NiAg (P4/mmm)

NiAg was derived from NiCu (P4/mmm; itself made from Cu by substitution) by replacing Cu by Ag.

We optimised the atoms and lattice with plane-wave PBE, keeping the symmetry. For comparison we relaxed it with the machine-learned potential PET-OMat-S and r2SCAN.

Computing times, on virtual CPUs of a shared Intel Xeon (Granite Rapids) server
Method | k-points | One run
PBE | 15×15×11 | 72 s on 1 CPU
r2SCAN | 15×15×11 | 2.3 min on 1 CPU
PET-OMat-S | n/a | under 1 s on 1 CPU
One run is the wall time to compute the 2-atom cell from scratch, at fixed geometry with those k-points, plus any analysis of its bands, orbitals and charges, which differs between methods.

A machine-learned potential finds that this structure, once disturbed, distorts and gains at least 7 meV per atom. The density of states is a broadened average over interpolated bands, and can be 20% or more from the value at the Fermi level itself. The orbitals' densities at the program's own Fermi level add up to more than the PBE density of states. Two such values in three are over 10% too low, and some by half. The spins were started parallel, and another order may lie lower.

The crystal is tetragonal (P4/mmm). Its primitive cell in JSON:
{"lattice_angstrom": [[0.0, 0.0, 2.7438], [-2.7438, 0.0, 0.0], [0.0, -3.7872, 0.0]], "species": ["Ni", "Ag"], "fractional": [[0.0, 0.0, 0.0], [0.5, 0.5, 0.5]]}

Formation energy (eV/atom): PBE gives 0.290, PET-OMat-S gives 0.281, r2SCAN gives 0.346
Spin moment per atom (μB): PBE gives 0.15, r2SCAN gives 0.22
Volume per atom (Å³): PBE gives 14.26, PET-OMat-S gives 14.11, r2SCAN gives 13.79
Bulk modulus (GPa): PBE gives 132, PET-OMat-S gives 132
Density of states at E_F (states/eV per atom): PBE gives 1.28, r2SCAN gives 1.01
Shear modulus (GPa): PBE gives 44, PET-OMat-S gives 45
Debye temperature from elasticity (K): PBE gives 295, PET-OMat-S gives 298
Highest phonon at Γ (cm⁻¹): PBE gives 222, PET-OMat-S gives 223

It has no band gap in PBE, and the states at the Fermi level are mainly Ni d.

At 0 K, PBE finds no imaginary vibration at the zone centre, though PET-OMat-S finds it unstable, with imaginary vibration in a supercell of 64 atoms (down to 43i cm⁻¹). In PBE it is unstable against its elements.